Relaxed structures: MoS2

Biaxial strain was applied to a sheet of MoS2 in its plane. Positive strain is tensile. Only the atoms relaxed in the strained cells.

A sheet of MoS2, relaxed in PBEsol (GPAW):
6
Lattice="-3.1303 0.0177 0 -0.032 -5.6529 0 0 0 16.5281" pbc="T T F"
S -3.109 -1.774 6.538
S -1.56 -4.642 6.933
Mo -1.54 -1.133 8.194
Mo -3.118 -3.371 8.334
S -3.13 -5.515 9.595
S -1.549 -2.73 9.99

A sheet of MoS2, relaxed in LDA (VASP):
6
Lattice="-3.1142 0.0176 0 -0.0318 -5.6214 0 0 0 16.5281" pbc="T T F"
S -3.093 -1.76 6.543
S -1.552 -4.616 6.936
Mo -1.532 -1.126 8.196
Mo -3.102 -3.352 8.332
S -3.114 -5.484 9.592
S -1.541 -2.718 9.985

A sheet of MoS2, -1% biaxial strain in its plane, relaxed in PBEsol (GPAW):
6
Lattice="-3.0986 0.0175 0 -0.0317 -5.5975 0 0 0 16.5281" pbc="T T F"
S -3.077 -1.757 6.531
S -1.544 -4.597 6.909
Mo -1.524 -1.115 8.198
Mo -3.086 -3.344 8.33
S -3.098 -5.46 9.619
S -1.533 -2.702 9.997

A sheet of MoS2, -1% biaxial strain in its plane, relaxed in LDA (VASP):
6
Lattice="-3.082 0.0174 0 -0.0315 -5.5638 0 0 0 16.5281" pbc="T T F"
S -3.061 -1.743 6.536
S -1.536 -4.569 6.91
Mo -1.516 -1.107 8.2
Mo -3.07 -3.325 8.328
S -3.082 -5.427 9.618
S -1.525 -2.69 9.992

A sheet of MoS2, -0.5% biaxial strain in its plane, relaxed in PBEsol (GPAW):
6
Lattice="-3.1142 0.0176 0 -0.0318 -5.6258 0 0 0 16.5281" pbc="T T F"
S -3.093 -1.766 6.534
S -1.552 -4.62 6.922
Mo -1.532 -1.124 8.196
Mo -3.102 -3.358 8.332
S -3.114 -5.488 9.606
S -1.541 -2.716 9.994

A sheet of MoS2, -0.5% biaxial strain in its plane, relaxed in LDA (VASP):
6
Lattice="-3.0976 0.0175 0 -0.0316 -5.5919 0 0 0 16.5281" pbc="T T F"
S -3.076 -1.751 6.539
S -1.543 -4.592 6.923
Mo -1.524 -1.117 8.198
Mo -3.085 -3.338 8.33
S -3.097 -5.455 9.605
S -1.533 -2.704 9.989

A sheet of MoS2, +0.5% biaxial strain in its plane, relaxed in PBEsol (GPAW):
6
Lattice="-3.1455 0.0178 0 -0.0321 -5.6823 0 0 0 16.5281" pbc="T T F"
S -3.124 -1.783 6.542
S -1.567 -4.666 6.945
Mo -1.547 -1.142 8.193
Mo -3.133 -3.385 8.335
S -3.145 -5.544 9.583
S -1.556 -2.744 9.986

A sheet of MoS2, +0.5% biaxial strain in its plane, relaxed in LDA (VASP):
6
Lattice="-3.1287 0.0177 0 -0.0319 -5.6481 0 0 0 16.5281" pbc="T T F"
S -3.107 -1.769 6.547
S -1.559 -4.638 6.947
Mo -1.539 -1.135 8.195
Mo -3.116 -3.365 8.333
S -3.128 -5.51 9.581
S -1.548 -2.731 9.981

A sheet of MoS2, +1% biaxial strain in its plane, relaxed in PBEsol (GPAW):
6
Lattice="-3.1612 0.0179 0 -0.0323 -5.7106 0 0 0 16.5281" pbc="T T F"
S -3.139 -1.792 6.546
S -1.575 -4.688 6.956
Mo -1.555 -1.15 8.192
Mo -3.148 -3.4 8.336
S -3.161 -5.572 9.572
S -1.564 -2.757 9.982

A sheet of MoS2, +1% biaxial strain in its plane, relaxed in LDA (VASP):
6
Lattice="-3.1443 0.0178 0 -0.0321 -5.6762 0 0 0 16.5281" pbc="T T F"
S -3.123 -1.777 6.551
S -1.567 -4.66 6.958
Mo -1.547 -1.143 8.193
Mo -3.132 -3.379 8.335
S -3.144 -5.538 9.57
S -1.556 -2.745 9.977
